Relaxed structures: BaPdTe

In BaPdTe, a fraction x of the Ba atoms was replaced by Sr. Every composition used one cell of 12 atoms with 4 of these sites, and the atoms and the lattice relaxed.

BaPdTe (Fdd2), relaxed in HSE06 (VASP):
{"group": "Fdd2", "cell": {"a": 6.573, "b": 6.576, "c": 16.349}, "sites": [["Ba", "8a", 0, 0, 0.2499], ["Pd", "8a", 0, 0, 0.6673], ["Te", "8a", 0, 0, 0.8338]]}

BaPdTe (started in Fdd2), relaxed in PBEsol (GPAW):
{"group": "I4_1md", "cell": {"a": 4.602, "c": 16.106}, "sites": [["Ba", "4a", 0, 0, 0.7499], ["Pd", "4a", 0, 0, 0.3329], ["Te", "4a", 0, 0, 0.1661]]}

BaPdTe (started in Fdd2), relaxed in r2SCAN (VASP):
{"group": "I4_1md", "cell": {"a": 4.66, "c": 16.349}, "sites": [["Ba", "4a", 0, 0, 0.7501], ["Pd", "4a", 0, 0, 0.3327], ["Te", "4a", 0, 0, 0.1661]]}

Ba3SrPd4Te4 (C2), relaxed in PBEsol (GPAW):
{"group": "C2", "cell": {"a": 6.454, "b": 16.083, "c": 6.455, "beta": 90.24}, "sites": [["Ba", "2b", 0, 0.5006, 0.5], ["Ba", "4c", 0.2487, 0.7505, 0.2513], ["Pd", "2a", 0, 0.5819, 0], ["Pd", "2b", 0, 0.0822, 0.5], ["Pd", "4c", 0.2474, 0.8326, 0.7526], ["Sr", "2a", 0, 0.0002, 0], ["Te", "2a", 0, 0.417, 0], ["Te", "2b", 0, 0.9172, 0.5], ["Te", "4c", 0.2463, 0.1652, 0.2457]]}

BaSrPd2Te2 (Pc), relaxed in PBEsol (GPAW):
{"group": "Pc", "cell": {"a": 6.399, "b": 6.4, "c": 8.63, "beta": 111.53}, "sites": [["Ba", "2a", 0.9974, 0.3772, 0.4973], ["Pd", "2a", 0.4208, 0.3718, 0.3361], ["Pd", "2a", 0.915, 0.1225, 0.8369], ["Sr", "2a", 0.5011, 0.1254, 0.9992], ["Te", "2a", 0.0884, 0.12, 0.1677], ["Te", "2a", 0.5795, 0.3699, 0.6673]]}

BaSrPd2Te2 (Pc), relaxed in r2SCAN (VASP):
{"group": "Pc", "cell": {"a": 6.474, "b": 6.476, "c": 8.752, "beta": 111.5}, "sites": [["Ba", "2a", 0.997, 0.3768, 0.4967], ["Pd", "2a", 0.4211, 0.3723, 0.3368], ["Pd", "2a", 0.9154, 0.1226, 0.8372], ["Sr", "2a", 0.5009, 0.1252, 0.9989], ["Te", "2a", 0.0883, 0.1204, 0.1674], ["Te", "2a", 0.5795, 0.3699, 0.6674]]}

BaSr3Pd4Te4 (C2), relaxed in PBEsol (GPAW):
{"group": "C2", "cell": {"a": 6.338, "b": 16.048, "c": 6.338, "beta": 90.34}, "sites": [["Ba", "2a", 0, 0.9977, 0], ["Pd", "2a", 0, 0.4185, 0], ["Pd", "2b", 0, 0.9193, 0.5], ["Pd", "4c", 0.2465, 0.669, 0.7472], ["Sr", "2b", 0, 0.4994, 0.5], ["Sr", "4c", 0.2484, 0.7487, 0.2484], ["Te", "2a", 0, 0.5845, 0], ["Te", "2b", 0, 0.0848, 0.5], ["Te", "4c", 0.2452, 0.3325, 0.2559]]}

BaSr3Pd4Te4 (C2), relaxed in r2SCAN (VASP):
{"group": "C2", "cell": {"a": 6.411, "b": 16.27, "c": 6.412, "beta": 90.38}, "sites": [["Ba", "2a", 0, 0.9975, 0], ["Pd", "2a", 0, 0.4191, 0], ["Pd", "2b", 0, 0.9195, 0.5], ["Pd", "4c", 0.2469, 0.6691, 0.7475], ["Sr", "2b", 0, 0.4993, 0.5], ["Sr", "4c", 0.2485, 0.7484, 0.2489], ["Te", "2a", 0, 0.5847, 0], ["Te", "2b", 0, 0.0847, 0.5], ["Te", "4c", 0.2453, 0.3323, 0.2553]]}

SrPdTe (Fdd2), relaxed in HSE06 (VASP):
{"group": "Fdd2", "cell": {"a": 6.341, "b": 6.343, "c": 16.245}, "sites": [["Pd", "8a", 0, 0, 0.6696], ["Sr", "8a", 0, 0, 0.2484], ["Te", "8a", 0, 0, 0.833]]}

SrPdTe (started in Fdd2), relaxed in PBEsol (GPAW):
{"group": "I4_1md", "cell": {"a": 4.437, "c": 16.04}, "sites": [["Pd", "4a", 0, 0, 0.3304], ["Sr", "4a", 0, 0, 0.7517], ["Te", "4a", 0, 0, 0.1668]]}

SrPdTe (started in Fdd2), relaxed in r2SCAN (VASP):
{"group": "I4_1md", "cell": {"a": 4.488, "c": 16.25}, "sites": [["Pd", "4a", 0, 0, 0.3301], ["Sr", "4a", 0, 0, 0.7519], ["Te", "4a", 0, 0, 0.1669]]}
